Computed properties of BaSrPt2As2 (P-6m2)

BaSrPt2As2 was derived from SrPtAs (P63/mmc) by making a 2 + 2 superlattice of Sr and Ba (0001) planes (on the ordered crystal's own axes).

We optimised the atoms and lattice with plane-wave LDA in VASP, keeping the symmetry. For comparison we relaxed it with the machine-learned potential PET-OMAD-S.

Computing times, on virtual CPUs of a shared server
Method | k-points | One run
LDA (VASP) | 8×8×2 | 5.1 min on 1 CPU
PET-OMAD-S | n/a | under 1 s on 1 CPU
One run is the wall time to compute the 12-atom cell from scratch, at fixed geometry with those k-points, plus any analysis of its bands, orbitals and charges, which differs between methods.

The density of states is a broadened average over interpolated bands, and can be 20% or more from the value at the Fermi level itself.

data_BaSrPt2As2
_symmetry_space_group_name_H-M 'P-6m2'
_symmetry_Int_Tables_number 187
_cell_length_a 4.241
_cell_length_b 4.241
_cell_length_c 18.293
_cell_angle_alpha 90
_cell_angle_beta 90
_cell_angle_gamma 120
loop_
_atom_site_label
_atom_site_fract_x
_atom_site_fract_y
_atom_site_fract_z
As1 0.3333 0.6667 0
As2 0.3333 0.6667 0.5
As3 0.6667 0.3333 0.2593
Ba1 0 0 0.13
Sr1 0 0 0.3798
Pt1 0.3333 0.6667 0.2624
Pt2 0.6667 0.3333 0
Pt3 0.6667 0.3333 0.5

At 0 K, PET-OMAD-S finds no imaginary vibration in a supercell of 48 atoms.

Formation energy (eV/atom): LDA gives −1.005, PET-OMAD-S gives −0.957
Volume per atom (Å³): LDA gives 23.75, PET-OMAD-S gives 24.29
Bulk modulus (GPa): PET-OMAD-S gives 73
Density of states within 0.4 eV of E_F (states/eV per atom): LDA gives 0.56

It has no band gap in LDA, and the states at the Fermi level are mainly Pt d and As p.